Li2Lu2Pd2SiGe (P3m1)

This crystal was built from LiLuPdGe (F-43m) by making a 3 + 3 superlattice of Ge and Si (111) planes.

Method
The geometry is from HSE06 (our DFT code, 420 eV cutoff) under symmetry constraints. Values from r2SCAN (our DFT code) and the machine-learned potential SevenNet-0 follow a separate relaxation.

Computing times, on virtual CPUs of a shared AMD EPYC server
Method | k-points | One run
HSE06 (our DFT code) | 6×6×1 | 4.9 min on 6 CPUs
r2SCAN (our DFT code) | 6×6×1 | 1.7 min on 2 CPUs
TPSS (VASP) | 6×6×1 | not given
TASK (VASP) | 6×6×1 | not given
DD-PBE0 (our DFT code) | 3×3×1 | 66 s on 2 CPUs
SevenNet-0 | n/a | under 1 s on 1 CPU
One run is the wall time to compute the 24-atom cell from scratch, at fixed geometry with those k-points, plus any analysis of its bands, orbitals and charges, which differs between methods. One run of DD-PBE0 (our DFT code) leaves out the run for its permittivity.

Properties
Band gap (eV): HSE06 gives 0.60, r2SCAN gives 0.53
Formation energy (eV/atom): HSE06 gives −0.821, r2SCAN gives −0.746, SevenNet-0 gives −0.711
Volume per atom (Å³): HSE06 gives 16.24, r2SCAN gives 16.12, SevenNet-0 gives 16.42
Bulk modulus (GPa): SevenNet-0 gives 88

In HSE06 the gap is indirect.

Stability
At 0 K, PBEsol in our DFT code finds no imaginary vibration at the zone centre.

Structure
The crystal is trigonal (P3m1). Its primitive cell in extended XYZ format, in Å:
24
Lattice="4.514 0 0 -2.257 3.9093 0 0 0 22.0823" pbc="T T T"
Li 0 0 0.023
Li 0 0 11.014
Li 0 2.606 3.662
Li 0 2.606 14.734
Li 2.257 1.303 7.328
Li 2.257 1.303 18.43
Si 0 2.606 0.936
Si 2.257 1.303 4.593
Si 0 0 8.256
Ge 0 2.606 11.94
Ge 2.257 1.303 15.645
Ge 0 0 19.343
Pd 2.257 1.303 1.868
Pd 2.257 1.303 12.861
Pd 0 0 5.516
Pd 0 0 16.573
Pd 0 2.606 9.137
Pd 0 2.606 20.316
Lu 0 0 2.771
Lu 0 0 13.792
Lu 0 2.606 6.412
Lu 0 2.606 17.511
Lu 2.257 1.303 10.08
Lu 2.257 1.303 21.205